Monoclinic CaAgI2Br from first principles

This crystal was modelled from BaAgI3 (C2/m) by replacing 33.3% of the I by Br in an ordered pattern, then replacing Ba by Ca.

Method
We optimised the atoms and lattice with plane-wave r2SCAN in our DFT code, keeping the symmetry. We then ran G0W0@r2SCAN (VASP) on the result. For comparison we relaxed it with PBEsol (our DFT code).

Computing times, on virtual CPUs of a shared AMD EPYC server
Method | k-points | One run
r2SCAN (our DFT code) | 3×3×6 | 1.7 min on 1 CPU
PBEsol (our DFT code) | 3×3×6 | 64 s on 1 CPU
r2SCAN+D3(BJ) (our DFT code) | 3×3×6 | 58 s on 1 CPU
DD-RSH-CAM (VASP) | 2×2×3 | not given
HSE06 (our DFT code) | 2×2×4 | 1.7 min on 2 CPUs
G0W0@r2SCAN (VASP) | 2×2×3 | not given
evGW0@r2SCAN (VASP) | 1×1×3 | not given
One run is the wall time to compute the 10-atom cell from scratch, at fixed geometry with those k-points, plus any analysis of its bands, orbitals and charges, which differs between methods. One run of DD-RSH-CAM (VASP) leaves out the run for its permittivity. Semilocal runs correct the energies, forces and stresses of HSE06 (our DFT code) for a coarse k-mesh, and a single run's time leaves them out.

The cell's proportions changed by 25% as it relaxed. The G0W0@r2SCAN gap is rough, as its basis and k-mesh aren't fully converged. Spin-orbit coupling is left out of the properties listed below, though the crystal holds I. The formation energy's elemental references include the Br2 molecule and the I2 molecule.

Structure
The crystal is monoclinic (C2). Its primitive cell in POSCAR format:
CaAgI2Br
1.0
7.2697 -5.5545 0.0934
7.2697 5.5545 0.0934
-0.002 0 4.2144
Ag I Br Ca
2 4 2 2
Direct
0.8067 0.1933 0
0.1856 0.8144 0
0.1211 0.118 0.7456
0.882 0.8789 0.2544
0.837 0.4658 0.2604
0.5342 0.163 0.7396
0.2133 0.5357 0.7372
0.4643 0.7867 0.2628
0.264 0.3082 0.235
0.6918 0.736 0.765

Properties
Band gap (eV): r2SCAN gives 2.86, G0W0@r2SCAN gives 4.09, PBEsol gives 2.35
Formation energy (eV/atom): r2SCAN gives −1.408, PBEsol gives −1.257
Volume per atom (Å³): r2SCAN gives 34.03, PBEsol gives 32.17
Bulk modulus (GPa): PBEsol gives 26

In r2SCAN the gap is indirect; the valence edge is mainly I p and Ag d. The self-consistent evGW0@r2SCAN in the program VASP gives a band gap of 4.36 eV.

Stability
At 0 K, r2SCAN finds a vibration that is very soft or unstable, though the hybrid HSE06 in our DFT code finds no imaginary vibration at the zone centre.